Au3CuSi4 (P2/m)

Au3CuSi4 was derived from Au3CuSn4 (P2/m; itself made from AuSn by substitution) by replacing Sn by Si.

GPAW relaxed the cell in PBEsol, with GPAW's PBE PAW data sets, plane waves to 550 eV, Gaussian smearing of 0.1 eV. A copy was also relaxed with the machine-learned potential PET-MAD-S 1.6.

Computing times, on virtual CPUs of a shared Intel Xeon server
Method | k-points | One run
PBEsol (GPAW) | 7×8×5 | 3.5 min on 2 CPUs
PET-MAD-S 1.6 | n/a | under 1 s on 1 CPU
One run is the wall time to compute the 8-atom cell from scratch, at fixed geometry with those k-points, plus any analysis of its bands, orbitals and charges, which differs between methods.

A machine-learned potential finds that this structure, once disturbed, distorts and gains at least 25 meV per atom. The density of states is a broadened average over interpolated bands, and can be 20% or more from the value at the Fermi level itself.

{"space_group": "P2/m (No. 10)", "abc_angstrom": [5.32, 3.859, 6.575], "angles": [90, 93.2, 90], "sites": [["Cu", "1g", 0.5, 0, 0.5], ["Si", "2n", 0.3025, 0.5, 0.6387], ["Si", "2m", 0.2594, 0, 0.1738], ["Au", "1c", 0, 0, 0.5], ["Au", "1e", 0.5, 0.5, 0], ["Au", "1b", 0, 0.5, 0]]}

Formation energy (eV/atom): PBEsol gives 0.080, PET-MAD-S 1.6 gives 0.171
Volume per atom (Å³): PBEsol gives 16.85, PET-MAD-S 1.6 gives 16.80
Bulk modulus (GPa): PET-MAD-S 1.6 gives 122
Density of states at E_F (states/eV per atom): PBEsol gives 0.34

It has no band gap in PBEsol.

At 0 K, PET-MAD-S 1.6 finds a vibration that is very soft or unstable. In PBEsol it is unstable against its elements.